Relaxed structures from a DFT study of B on S's site in MoS2 (P63/mmc)

They can include metastable forms and reference structures, such as a clean host or a free molecule. Learned potentials proposed many of the starting structures, and made any amorphous part.

A periodic cell (BMo18S35, charge -1), relaxed in r2SCAN+rVV10:
54
Lattice="9.5196 0 0 4.7598 8.2442 0 0 0 12.4361" pbc="T T T"
S 1.602 0.914 1.546
S 4.772 0.916 1.549
S 7.944 0.915 1.545
S 9.531 3.668 1.546
S 11.117 6.413 1.549
S 3.186 3.666 1.552
S 6.357 3.666 1.552
S 4.773 6.41 1.552
S 7.946 6.413 1.55
Mo 3.181 1.828 3.104
Mo 6.355 1.827 3.103
Mo 9.528 1.828 3.095
Mo 4.767 4.575 3.109
Mo 7.941 4.576 3.105
Mo 11.113 4.577 3.104
Mo 6.354 7.324 3.105
Mo 9.528 7.325 3.105
Mo 12.7 7.324 3.103
S 1.595 0.919 4.655
S 4.773 0.917 4.657
S 7.95 0.918 4.655
S 3.182 3.662 4.661
S 6.361 3.661 4.66
S 9.533 3.66 4.657
S 4.771 6.414 4.66
S 7.946 6.412 4.658
S 11.12 6.412 4.658
S 3.138 1.831 7.756
S 6.36 1.827 7.756
S 4.752 4.579 7.755
S 7.93 4.555 7.755
S 11.083 4.557 7.758
S 6.321 7.342 7.756
S 9.504 7.323 7.767
S 12.694 7.345 7.755
B 9.514 1.827 8.363
Mo 1.621 0.89 9.349
Mo 4.755 0.934 9.312
Mo 7.895 0.896 9.345
Mo 3.171 3.668 9.303
Mo 6.339 3.664 9.304
Mo 9.512 3.713 9.347
Mo 4.754 6.41 9.305
Mo 7.908 6.402 9.311
Mo 11.116 6.407 9.312
S 9.503 7.321 10.843
S 3.191 1.846 10.876
S 6.312 1.842 10.877
S 9.512 1.831 10.854
S 4.75 4.575 10.858
S 7.894 4.589 10.877
S 11.123 4.592 10.875
S 6.333 7.288 10.879
S 12.683 7.296 10.877

A periodic cell (BMo18S35, charge +1), relaxed in r2SCAN+rVV10:
54
Lattice="9.5196 0 0 4.7598 8.2442 0 0 0 12.4361" pbc="T T T"
S 1.59 0.912 1.554
S 4.765 0.911 1.554
S 7.939 0.912 1.556
S 3.182 3.662 1.556
S 6.349 3.662 1.557
S 9.525 3.66 1.557
S 4.766 6.409 1.558
S 7.937 6.409 1.556
S 11.111 6.41 1.558
Mo 3.171 1.825 3.104
Mo 6.343 1.825 3.106
Mo 9.518 1.824 3.106
Mo 4.758 4.575 3.109
Mo 7.93 4.574 3.105
Mo 11.104 4.573 3.105
Mo 6.344 7.322 3.108
Mo 9.517 7.322 3.108
Mo 12.692 7.321 3.108
S 1.593 0.918 4.655
S 4.761 0.918 4.656
S 7.934 0.917 4.655
S 3.175 3.663 4.655
S 6.351 3.665 4.657
S 9.522 3.667 4.655
S 4.764 6.414 4.66
S 7.934 6.413 4.658
S 11.109 6.413 4.657
S 3.154 1.828 7.738
S 6.37 1.816 7.745
S 7.942 4.549 7.748
S 11.104 4.559 7.74
S 6.328 7.354 7.746
S 12.7 7.352 7.745
S 4.751 4.568 7.766
S 9.517 7.318 7.754
B 9.486 1.803 8.431
Mo 1.671 0.897 9.327
Mo 4.764 0.926 9.29
Mo 7.866 0.879 9.347
Mo 3.164 3.652 9.304
Mo 6.356 3.652 9.292
Mo 9.546 3.746 9.324
Mo 4.761 6.426 9.288
Mo 7.911 6.398 9.284
Mo 11.124 6.406 9.291
S 9.526 1.837 10.78
S 4.762 4.582 10.821
S 9.515 7.321 10.822
S 3.205 1.839 10.879
S 6.306 1.841 10.873
S 7.917 4.599 10.851
S 11.132 4.6 10.875
S 6.359 7.3 10.853
S 12.682 7.286 10.869

A periodic cell (BMo18S35, charge +1, atomic moments summing to 1.8 μB), relaxed in r2SCAN+rVV10:
54
Lattice="9.5196 0 0 4.7598 8.2442 0 0 0 12.4361" pbc="T T T"
S 1.592 0.914 1.548
S 7.937 0.915 1.548
S 3.178 3.663 1.55
S 9.523 3.662 1.547
S 7.938 6.412 1.55
S 11.11 6.413 1.549
S 4.764 0.914 1.55
S 6.351 3.664 1.551
S 4.764 6.411 1.55
Mo 3.171 1.826 3.096
Mo 6.345 1.826 3.097
Mo 9.518 1.826 3.093
Mo 4.758 4.574 3.098
Mo 7.932 4.574 3.097
Mo 11.104 4.574 3.095
Mo 6.344 7.322 3.097
Mo 9.518 7.321 3.098
Mo 12.691 7.323 3.097
S 1.589 0.917 4.647
S 4.764 0.916 4.648
S 7.938 0.916 4.648
S 3.175 3.664 4.648
S 6.352 3.663 4.649
S 9.525 3.664 4.647
S 4.763 6.412 4.649
S 7.937 6.41 4.649
S 11.11 6.41 4.648
S 3.161 1.836 7.747
S 7.949 4.552 7.749
S 11.108 4.56 7.74
S 12.689 7.342 7.749
S 6.359 1.816 7.751
S 4.762 4.576 7.763
S 6.336 7.349 7.751
S 9.515 7.32 7.753
B 9.468 1.784 8.436
Mo 1.679 0.91 9.336
Mo 4.758 0.922 9.307
Mo 3.169 3.663 9.311
Mo 6.361 3.653 9.3
Mo 9.554 3.739 9.326
Mo 4.758 6.425 9.299
Mo 7.919 6.403 9.297
Mo 11.117 6.403 9.303
Mo 7.854 0.878 9.359
S 9.526 1.834 10.792
S 4.768 4.581 10.838
S 9.51 7.316 10.837
S 3.207 1.846 10.888
S 6.301 1.843 10.887
S 7.921 4.595 10.864
S 11.13 4.597 10.885
S 6.351 7.302 10.862
S 12.682 7.282 10.881

A periodic cell (BMo18S35, atomic moments summing to 0.9 μB), relaxed in r2SCAN+rVV10:
54
Lattice="9.5196 0 0 4.7598 8.2442 0 0 0 12.4361" pbc="T T T"
S 1.601 0.914 1.55
S 4.773 0.915 1.552
S 7.946 0.914 1.55
S 3.189 3.665 1.554
S 6.358 3.665 1.555
S 9.533 3.665 1.551
S 4.774 6.41 1.555
S 7.947 6.412 1.553
S 11.119 6.413 1.554
Mo 3.181 1.828 3.104
Mo 6.354 1.827 3.105
Mo 9.528 1.827 3.1
Mo 4.767 4.576 3.109
Mo 7.941 4.576 3.105
Mo 11.114 4.576 3.104
Mo 6.354 7.324 3.106
Mo 9.527 7.324 3.107
Mo 12.701 7.324 3.106
S 1.598 0.92 4.656
S 4.772 0.918 4.657
S 7.948 0.919 4.656
S 3.184 3.664 4.658
S 6.361 3.664 4.659
S 9.532 3.664 4.656
S 4.772 6.416 4.66
S 7.945 6.414 4.659
S 11.119 6.414 4.658
S 3.14 1.828 7.754
S 6.358 1.822 7.755
S 4.745 4.571 7.766
S 7.932 4.551 7.762
S 11.089 4.556 7.756
S 6.319 7.349 7.76
S 9.505 7.319 7.766
S 12.691 7.35 7.755
B 9.496 1.816 8.376
Mo 1.639 0.902 9.341
Mo 4.754 0.927 9.306
Mo 7.881 0.894 9.348
Mo 3.162 3.658 9.31
Mo 6.341 3.657 9.304
Mo 9.528 3.724 9.341
Mo 4.75 6.418 9.3
Mo 7.905 6.401 9.303
Mo 11.113 6.407 9.306
S 9.514 1.833 10.835
S 4.751 4.579 10.842
S 9.506 7.32 10.839
S 3.193 1.842 10.884
S 6.306 1.841 10.878
S 7.901 4.592 10.868
S 11.124 4.596 10.882
S 6.34 7.299 10.867
S 12.678 7.294 10.874

A periodic cell (BMo38S75, atomic moments summing to 0.9 μB), relaxed in r2SCAN+rVV10:
114
Lattice="-11.1062 -8.2442 0 1.5866 -13.7404 0 -3.1732 -5.4962 12.4361" pbc="T T T"
S -7.932 -21.069 1.548
S -9.52 -18.319 1.549
S -7.932 -15.572 1.55
S -4.76 -15.572 1.549
S -1.585 -15.572 1.55
S -6.346 -12.825 1.55
S 0 -12.825 1.549
S -6.347 -7.328 1.549
S -4.76 -4.58 1.549
S -6.347 -18.321 1.55
S -9.521 -12.824 1.552
S -3.172 -12.824 1.551
S -11.106 -10.076 1.55
S -7.934 -10.077 1.55
S -4.76 -10.076 1.551
S -1.586 -10.076 1.551
S -3.174 -7.328 1.55
S 0 -7.329 1.552
S -1.586 -4.58 1.551
Mo -9.518 -20.15 3.101
Mo -6.347 -20.151 3.106
Mo -7.932 -17.403 3.106
Mo -4.76 -17.402 3.105
Mo -9.519 -14.655 3.107
Mo -6.345 -14.655 3.107
Mo -3.172 -14.654 3.106
Mo 0.002 -14.653 3.107
Mo -11.106 -11.906 3.108
Mo -7.932 -11.906 3.107
Mo -4.759 -11.906 3.106
Mo -1.584 -11.907 3.107
Mo -9.519 -9.157 3.107
Mo -6.347 -9.158 3.106
Mo -3.172 -9.158 3.107
Mo 0.001 -9.16 3.108
Mo -4.761 -6.41 3.105
Mo -1.586 -6.41 3.107
Mo -3.172 -3.662 3.106
S -7.936 -21.065 4.663
S -9.519 -18.323 4.664
S -6.347 -18.32 4.662
S -3.174 -18.319 4.66
S -11.107 -15.572 4.662
S -7.933 -15.572 4.662
S -4.759 -15.571 4.662
S -1.586 -15.57 4.661
S -9.52 -12.824 4.662
S -6.346 -12.823 4.662
S -3.172 -12.823 4.662
S 0.005 -12.82 4.664
S -11.106 -10.074 4.663
S -7.935 -10.075 4.662
S -4.761 -10.075 4.661
S -1.587 -10.076 4.664
S -6.348 -7.327 4.661
S -3.175 -7.327 4.661
S -1.587 -4.579 4.662
S -1.602 -17.403 7.747
S -12.711 -14.661 7.747
S -7.955 -11.911 7.748
S -4.777 -11.904 7.749
S -4.782 -6.41 7.748
S -11.111 -22.88 7.761
S -6.393 -20.152 7.762
S -11.113 -17.435 7.767
S -7.959 -17.432 7.766
S -4.778 -17.405 7.756
S -9.537 -14.673 7.757
S -6.359 -14.661 7.75
S -3.182 -14.651 7.758
S -11.124 -11.913 7.754
S -1.581 -11.909 7.761
S -6.376 -9.155 7.757
S -3.195 -9.161 7.756
S -9.557 -9.135 7.764
B -9.557 -20.172 8.396
Mo -9.541 -23.831 9.312
Mo -12.725 -18.321 9.316
Mo -6.355 -18.322 9.319
Mo -3.187 -18.322 9.303
Mo -11.139 -15.581 9.31
Mo -7.938 -15.578 9.31
Mo -4.772 -15.569 9.305
Mo -1.598 -15.582 9.313
Mo -12.715 -12.829 9.302
Mo -9.535 -12.838 9.302
Mo -6.364 -12.826 9.299
Mo -3.197 -12.814 9.313
Mo -7.963 -10.088 9.309
Mo -4.789 -10.075 9.304
Mo -6.363 -7.318 9.311
Mo -3.194 -7.322 9.302
Mo -11.178 -21.099 9.36
Mo -7.903 -21.093 9.358
Mo -9.533 -18.271 9.358
S -11.126 -22.939 10.889
S -7.946 -22.936 10.884
S -9.538 -20.153 10.857
S -12.747 -20.136 10.892
S -6.33 -20.138 10.893
S -11.151 -17.386 10.884
S -7.919 -17.385 10.889
S -4.765 -17.397 10.863
S -1.604 -17.412 10.862
S -12.716 -14.654 10.859
S -9.536 -14.665 10.855
S -6.356 -14.651 10.858
S -3.186 -14.653 10.858
S -11.123 -11.925 10.857
S -7.951 -11.92 10.857
S -4.79 -11.903 10.86
S -6.373 -9.158 10.855
S -3.206 -9.151 10.858
S -4.773 -6.408 10.861

A periodic cell (BMo38S75, charge -1), relaxed in r2SCAN+rVV10:
114
Lattice="-11.1062 -8.2442 0 1.5866 -13.7404 0 -3.1732 -5.4962 12.4361" pbc="T T T"
S -7.933 -15.573 1.55
S -4.759 -15.573 1.549
S -6.346 -12.824 1.549
S -7.931 -21.069 1.551
S -9.52 -18.32 1.551
S -6.347 -18.322 1.552
S -1.584 -15.572 1.55
S -9.52 -12.824 1.551
S -3.171 -12.824 1.551
S 0 -12.825 1.551
S -11.105 -10.076 1.552
S -7.933 -10.075 1.551
S -4.759 -10.075 1.55
S -1.585 -10.076 1.552
S -6.346 -7.328 1.55
S -3.172 -7.329 1.55
S 0 -7.33 1.551
S -4.759 -4.58 1.55
S -1.586 -4.58 1.55
Mo -9.519 -20.153 3.103
Mo -6.346 -20.153 3.109
Mo -7.933 -17.406 3.108
Mo -4.76 -17.405 3.106
Mo -9.519 -14.657 3.106
Mo -6.346 -14.657 3.105
Mo -3.172 -14.657 3.105
Mo 0.001 -14.656 3.109
Mo -11.106 -11.908 3.107
Mo -7.933 -11.908 3.105
Mo -4.759 -11.908 3.105
Mo -1.585 -11.909 3.109
Mo -9.519 -9.16 3.108
Mo -6.346 -9.16 3.106
Mo -3.172 -9.161 3.107
Mo 0.001 -9.161 3.109
Mo -4.759 -6.413 3.106
Mo -1.586 -6.412 3.106
Mo -3.172 -3.664 3.106
S -7.936 -21.066 4.665
S -9.518 -18.325 4.665
S -6.346 -18.321 4.664
S -3.172 -18.321 4.661
S -11.105 -15.572 4.662
S -7.932 -15.572 4.661
S -4.759 -15.572 4.661
S -1.586 -15.572 4.662
S -9.519 -12.824 4.662
S -6.346 -12.825 4.66
S -3.173 -12.825 4.662
S 0.005 -12.822 4.666
S -11.105 -10.076 4.664
S -7.932 -10.076 4.662
S -4.759 -10.077 4.662
S -1.586 -10.077 4.665
S -6.345 -7.329 4.662
S -3.172 -7.328 4.662
S -1.586 -4.58 4.662
S -1.599 -17.402 7.748
S -12.711 -14.665 7.748
S -6.361 -14.662 7.748
S -7.957 -11.91 7.748
S -4.776 -11.905 7.748
S -4.784 -6.411 7.748
S -11.106 -22.877 7.766
S -6.397 -20.151 7.766
S -11.111 -17.435 7.766
S -7.965 -17.434 7.766
S -4.778 -17.404 7.754
S -9.537 -14.672 7.757
S -3.179 -14.65 7.756
S -11.123 -11.912 7.754
S -1.574 -11.907 7.766
S -6.377 -9.156 7.756
S -3.194 -9.163 7.754
S -9.556 -9.137 7.766
B -9.539 -20.156 8.385
Mo -9.537 -23.827 9.316
Mo -12.72 -18.318 9.316
Mo -6.357 -18.317 9.317
Mo -3.187 -18.32 9.303
Mo -11.133 -15.581 9.312
Mo -7.94 -15.579 9.312
Mo -4.771 -15.569 9.305
Mo -1.595 -15.579 9.313
Mo -12.711 -12.831 9.303
Mo -9.537 -12.834 9.305
Mo -6.364 -12.825 9.3
Mo -3.193 -12.814 9.313
Mo -7.961 -10.085 9.312
Mo -4.785 -10.074 9.305
Mo -6.366 -7.319 9.312
Mo -3.196 -7.327 9.303
Mo -11.162 -21.092 9.365
Mo -7.914 -21.093 9.365
Mo -9.538 -18.278 9.365
S -11.126 -22.941 10.892
S -7.949 -22.943 10.892
S -9.538 -20.154 10.881
S -12.747 -20.136 10.892
S -6.331 -20.136 10.892
S -11.158 -17.386 10.892
S -7.918 -17.384 10.892
S -4.765 -17.398 10.863
S -1.603 -17.412 10.86
S -12.717 -14.657 10.86
S -9.536 -14.665 10.859
S -6.356 -14.652 10.859
S -3.186 -14.653 10.859
S -11.124 -11.926 10.863
S -7.95 -11.92 10.859
S -4.788 -11.905 10.859
S -6.372 -9.159 10.859
S -3.205 -9.155 10.863
S -4.774 -6.409 10.86

A periodic cell (BMo18S35, net moment 1 μB), relaxed in HSE06:
54
Lattice="9.5196 0 0 4.7598 8.2442 0 0 0 12.4361" pbc="T T T"
S 1.599 0.914 1.57
S 4.772 0.914 1.572
S 7.944 0.914 1.57
S 3.187 3.664 1.573
S 6.357 3.664 1.574
S 9.531 3.664 1.57
S 4.772 6.41 1.574
S 7.945 6.411 1.573
S 11.117 6.412 1.573
Mo 3.181 1.828 3.106
Mo 6.355 1.827 3.107
Mo 9.528 1.828 3.102
Mo 4.768 4.576 3.11
Mo 7.941 4.576 3.107
Mo 11.114 4.576 3.106
Mo 6.354 7.325 3.108
Mo 9.527 7.324 3.108
Mo 12.701 7.325 3.108
S 1.596 0.918 4.64
S 4.771 0.917 4.64
S 7.948 0.918 4.641
S 3.183 3.663 4.641
S 6.359 3.663 4.642
S 9.531 3.661 4.64
S 4.771 6.413 4.643
S 7.944 6.412 4.642
S 11.118 6.412 4.641
S 3.145 1.83 7.767
S 6.358 1.822 7.769
S 4.746 4.574 7.784
S 7.935 4.552 7.777
S 11.091 4.559 7.769
S 9.506 7.321 7.781
S 6.321 7.352 7.774
S 12.69 7.351 7.769
B 9.49 1.81 8.408
Mo 1.644 0.904 9.34
Mo 4.753 0.926 9.305
Mo 7.876 0.891 9.348
Mo 3.16 3.657 9.308
Mo 6.342 3.655 9.301
Mo 9.532 3.727 9.339
Mo 4.75 6.42 9.298
Mo 7.903 6.401 9.3
Mo 11.113 6.407 9.304
S 9.516 1.834 10.814
S 4.753 4.58 10.819
S 7.904 4.594 10.848
S 6.341 7.301 10.848
S 9.507 7.32 10.818
S 3.196 1.843 10.866
S 6.305 1.842 10.861
S 11.126 4.598 10.863
S 12.679 7.294 10.857

A periodic cell (BMo18S35, charge -1), relaxed in HSE06:
54
Lattice="9.5196 0 0 4.7598 8.2442 0 0 0 12.4361" pbc="T T T"
S 1.6 0.913 1.565
S 4.771 0.915 1.567
S 7.942 0.914 1.564
S 3.185 3.664 1.571
S 6.356 3.665 1.57
S 9.53 3.667 1.565
S 4.771 6.409 1.571
S 7.945 6.412 1.569
S 11.116 6.412 1.567
Mo 3.181 1.828 3.104
Mo 6.355 1.827 3.103
Mo 9.528 1.828 3.095
Mo 4.767 4.575 3.109
Mo 7.941 4.576 3.105
Mo 11.113 4.577 3.104
Mo 6.354 7.324 3.105
Mo 9.528 7.325 3.105
Mo 12.7 7.324 3.103
S 1.593 0.918 4.637
S 4.772 0.917 4.639
S 7.949 0.917 4.636
S 3.181 3.661 4.642
S 6.359 3.66 4.641
S 9.531 3.659 4.638
S 4.77 6.413 4.641
S 7.944 6.411 4.639
S 11.118 6.411 4.639
S 3.139 1.832 7.774
S 6.361 1.827 7.775
S 4.753 4.58 7.773
S 7.931 4.557 7.774
S 11.084 4.559 7.776
S 6.323 7.343 7.774
S 9.506 7.325 7.786
S 12.696 7.346 7.773
B 9.515 1.828 8.382
Mo 1.621 0.89 9.349
Mo 4.756 0.934 9.312
Mo 7.895 0.896 9.345
Mo 3.171 3.668 9.303
Mo 6.339 3.664 9.304
Mo 9.512 3.713 9.347
Mo 4.754 6.411 9.305
Mo 7.908 6.402 9.311
Mo 11.116 6.407 9.312
S 9.514 1.832 10.835
S 4.751 4.577 10.839
S 9.505 7.322 10.825
S 3.193 1.848 10.857
S 6.314 1.843 10.858
S 7.895 4.591 10.858
S 11.124 4.593 10.857
S 6.335 7.29 10.86
S 12.684 7.297 10.858

A periodic cell (BMo18S35, charge +1), relaxed in HSE06:
54
Lattice="9.5196 0 0 4.7598 8.2442 0 0 0 12.4361" pbc="T T T"
S 1.589 0.91 1.573
S 4.764 0.91 1.573
S 7.938 0.91 1.574
S 3.18 3.661 1.575
S 6.347 3.661 1.576
S 9.523 3.659 1.576
S 4.764 6.407 1.577
S 7.936 6.408 1.575
S 11.109 6.408 1.577
Mo 3.171 1.825 3.104
Mo 6.343 1.825 3.106
Mo 9.518 1.824 3.106
Mo 4.758 4.575 3.109
Mo 7.93 4.574 3.105
Mo 11.104 4.573 3.105
Mo 6.344 7.322 3.108
Mo 9.517 7.322 3.108
Mo 12.692 7.321 3.108
S 1.591 0.916 4.636
S 4.759 0.917 4.637
S 7.932 0.916 4.637
S 3.174 3.662 4.636
S 6.349 3.663 4.638
S 9.521 3.666 4.636
S 4.762 6.413 4.641
S 7.933 6.412 4.639
S 11.108 6.412 4.638
S 3.155 1.829 7.757
S 6.371 1.817 7.763
S 4.752 4.569 7.785
S 7.944 4.55 7.767
S 11.106 4.56 7.759
S 9.518 7.319 7.772
S 6.33 7.355 7.765
S 12.701 7.353 7.763
B 9.487 1.804 8.449
Mo 1.671 0.897 9.327
Mo 4.764 0.926 9.29
Mo 7.867 0.879 9.347
Mo 3.165 3.653 9.304
Mo 6.356 3.653 9.292
Mo 9.546 3.747 9.324
Mo 4.761 6.426 9.288
Mo 7.911 6.399 9.284
Mo 11.124 6.406 9.291
S 9.528 1.838 10.762
S 4.763 4.583 10.802
S 7.918 4.6 10.832
S 6.361 7.301 10.835
S 9.517 7.322 10.803
S 3.207 1.84 10.86
S 6.307 1.843 10.854
S 11.133 4.601 10.857
S 12.683 7.288 10.85

A periodic cell (BMo18S35, net moment 1 μB), relaxed in DD-RSH-CAM:
54
Lattice="9.5196 0 0 4.7598 8.2442 0 0 0 12.4361" pbc="T T T"
S 1.599 0.914 1.571
S 4.772 0.914 1.573
S 7.944 0.914 1.571
S 3.187 3.664 1.574
S 6.357 3.664 1.575
S 9.531 3.664 1.571
S 4.772 6.41 1.575
S 7.945 6.411 1.574
S 11.118 6.412 1.574
Mo 3.181 1.828 3.106
Mo 6.355 1.827 3.107
Mo 9.528 1.828 3.102
Mo 4.767 4.576 3.11
Mo 7.941 4.575 3.107
Mo 11.114 4.576 3.106
Mo 6.354 7.325 3.108
Mo 9.527 7.324 3.108
Mo 12.701 7.325 3.108
S 1.596 0.919 4.64
S 4.771 0.917 4.64
S 7.948 0.918 4.64
S 3.183 3.663 4.641
S 6.359 3.663 4.641
S 9.531 3.662 4.64
S 4.771 6.414 4.642
S 7.944 6.412 4.641
S 11.118 6.412 4.64
S 3.144 1.829 7.767
S 6.358 1.821 7.77
S 4.746 4.573 7.784
S 7.935 4.552 7.777
S 11.091 4.559 7.769
S 9.506 7.321 7.781
S 6.321 7.352 7.774
S 12.69 7.351 7.769
B 9.491 1.81 8.407
Mo 1.644 0.903 9.34
Mo 4.753 0.926 9.305
Mo 7.876 0.891 9.349
Mo 3.16 3.657 9.308
Mo 6.343 3.656 9.301
Mo 9.531 3.728 9.339
Mo 4.75 6.42 9.298
Mo 7.903 6.401 9.3
Mo 11.113 6.407 9.304
S 9.516 1.834 10.813
S 4.753 4.58 10.819
S 7.903 4.594 10.848
S 6.341 7.301 10.848
S 9.507 7.32 10.818
S 3.196 1.843 10.866
S 6.305 1.842 10.86
S 11.126 4.598 10.863
S 12.679 7.293 10.857

A periodic cell (BMo18S35, charge -1), relaxed in DD-RSH-CAM:
54
Lattice="9.5196 0 0 4.7598 8.2442 0 0 0 12.4361" pbc="T T T"
S 1.601 0.913 1.566
S 4.771 0.915 1.568
S 7.942 0.914 1.565
S 3.185 3.664 1.571
S 6.356 3.665 1.571
S 9.53 3.667 1.565
S 4.772 6.409 1.571
S 7.945 6.412 1.57
S 11.116 6.412 1.568
Mo 3.18 1.828 3.104
Mo 6.355 1.827 3.103
Mo 9.528 1.828 3.095
Mo 4.767 4.575 3.109
Mo 7.941 4.576 3.105
Mo 11.113 4.576 3.104
Mo 6.354 7.324 3.105
Mo 9.527 7.325 3.105
Mo 12.7 7.324 3.103
S 1.594 0.918 4.636
S 4.772 0.917 4.638
S 7.949 0.917 4.636
S 3.181 3.662 4.642
S 6.36 3.66 4.641
S 9.532 3.659 4.638
S 4.77 6.413 4.64
S 7.944 6.411 4.639
S 11.118 6.411 4.638
S 3.139 1.832 7.775
S 6.361 1.827 7.775
S 4.753 4.58 7.774
S 7.931 4.556 7.774
S 11.084 4.558 7.777
S 6.323 7.343 7.775
S 9.506 7.324 7.786
S 12.695 7.346 7.774
B 9.515 1.828 8.382
Mo 1.621 0.89 9.349
Mo 4.756 0.934 9.312
Mo 7.895 0.896 9.345
Mo 3.171 3.668 9.303
Mo 6.339 3.664 9.304
Mo 9.513 3.713 9.347
Mo 4.754 6.411 9.305
Mo 7.908 6.402 9.311
Mo 11.117 6.407 9.312
S 9.514 1.832 10.835
S 4.751 4.577 10.838
S 9.505 7.322 10.824
S 3.192 1.847 10.857
S 6.314 1.843 10.858
S 7.895 4.59 10.858
S 11.124 4.593 10.856
S 6.335 7.289 10.86
S 12.684 7.297 10.858

A periodic cell (BMo18S35, charge +1), relaxed in DD-RSH-CAM:
54
Lattice="9.5196 0 0 4.7598 8.2442 0 0 0 12.4361" pbc="T T T"
S 1.589 0.91 1.574
S 4.764 0.91 1.573
S 7.938 0.91 1.575
S 3.18 3.661 1.576
S 6.347 3.661 1.576
S 9.523 3.659 1.576
S 4.764 6.408 1.577
S 7.936 6.408 1.575
S 11.11 6.408 1.577
Mo 3.171 1.825 3.104
Mo 6.342 1.825 3.106
Mo 9.518 1.824 3.106
Mo 4.758 4.574 3.109
Mo 7.93 4.574 3.105
Mo 11.104 4.573 3.105
Mo 6.344 7.322 3.108
Mo 9.516 7.321 3.108
Mo 12.692 7.321 3.108
S 1.591 0.917 4.636
S 4.759 0.917 4.636
S 7.932 0.916 4.636
S 3.174 3.663 4.636
S 6.349 3.663 4.638
S 9.521 3.666 4.635
S 4.763 6.413 4.64
S 7.933 6.412 4.638
S 11.108 6.412 4.638
S 3.155 1.829 7.758
S 6.371 1.817 7.764
S 4.752 4.569 7.785
S 7.944 4.55 7.767
S 11.106 4.56 7.759
S 9.518 7.319 7.773
S 6.329 7.355 7.765
S 12.701 7.353 7.764
B 9.487 1.804 8.45
Mo 1.672 0.897 9.327
Mo 4.764 0.927 9.29
Mo 7.867 0.88 9.347
Mo 3.165 3.653 9.304
Mo 6.356 3.653 9.292
Mo 9.547 3.747 9.324
Mo 4.761 6.426 9.288
Mo 7.911 6.399 9.284
Mo 11.124 6.406 9.291
S 9.528 1.838 10.761
S 4.763 4.583 10.802
S 7.918 4.6 10.832
S 6.36 7.301 10.834
S 9.517 7.322 10.803
S 12.683 7.287 10.85
S 3.207 1.84 10.86
S 6.307 1.842 10.854
S 11.133 4.601 10.856
